Relaxed structures: Sc4InBiN2

In Sc4InBiN2, a fraction x of the In atoms was replaced by Al. Every composition used one cell of 16 atoms with 2 of these sites, and the atoms and the lattice relaxed.

Sc4InBiN2 (Amm2), relaxed in r2SCAN:
{"group": "Amm2", "cell": {"a": 14.514, "b": 3.334, "c": 5.766}, "sites": [["Bi", "2b", 0.5, 0, 0.6663], ["In", "2a", 0, 0, 0.0001], ["N", "4c", 0.2535, 0, 0.3334], ["Sc", "4c", 0.1706, 0, 0.6666], ["Sc", "4c", 0.3313, 0, 0.0001]]}

Sc4InBiN2 (Amm2), relaxed in PBEsol:
{"group": "Amm2", "cell": {"a": 14.475, "b": 3.296, "c": 5.702}, "sites": [["Bi", "2b", 0.5, 0, 0.6665], ["In", "2a", 0, 0, 0.0002], ["N", "4c", 0.2526, 0, 0.3333], ["Sc", "4c", 0.1709, 0, 0.6666], ["Sc", "4c", 0.331, 0, 0]]}

Sc8AlInBi2N4 (Imm2), relaxed in PBEsol:
{"group": "Imm2", "cell": {"a": 3.284, "b": 28.776, "c": 5.681}, "sites": [["Al", "2a", 0, 0, 0.9995], ["Bi", "4d", 0, 0.2499, 0.6664], ["In", "2b", 0, 0.5, 0.0009], ["N", "4d", 0, 0.1254, 0.3335], ["N", "4d", 0, 0.3743, 0.3333], ["Sc", "4d", 0, 0.0842, 0.6687], ["Sc", "4d", 0, 0.165, 0.0008], ["Sc", "4d", 0, 0.3352, 0.9992], ["Sc", "4d", 0, 0.4164, 0.6645]]}

Sc4AlBiN2 (Amm2), relaxed in r2SCAN:
{"group": "Amm2", "cell": {"a": 14.322, "b": 3.308, "c": 5.724}, "sites": [["Al", "2a", 0, 0, 0.0001], ["Bi", "2b", 0.5, 0, 0.6664], ["N", "4c", 0.2504, 0, 0.3334], ["Sc", "4c", 0.1636, 0, 0.6667], ["Sc", "4c", 0.3284, 0, 0]]}

Sc4AlBiN2 (Amm2), relaxed in PBEsol:
{"group": "Amm2", "cell": {"a": 14.296, "b": 3.272, "c": 5.664}, "sites": [["Al", "2a", 0, 0, 0], ["Bi", "2b", 0.5, 0, 0.6666], ["N", "4c", 0.2495, 0, 0.3334], ["Sc", "4c", 0.1645, 0, 0.6667], ["Sc", "4c", 0.3283, 0, 0]]}
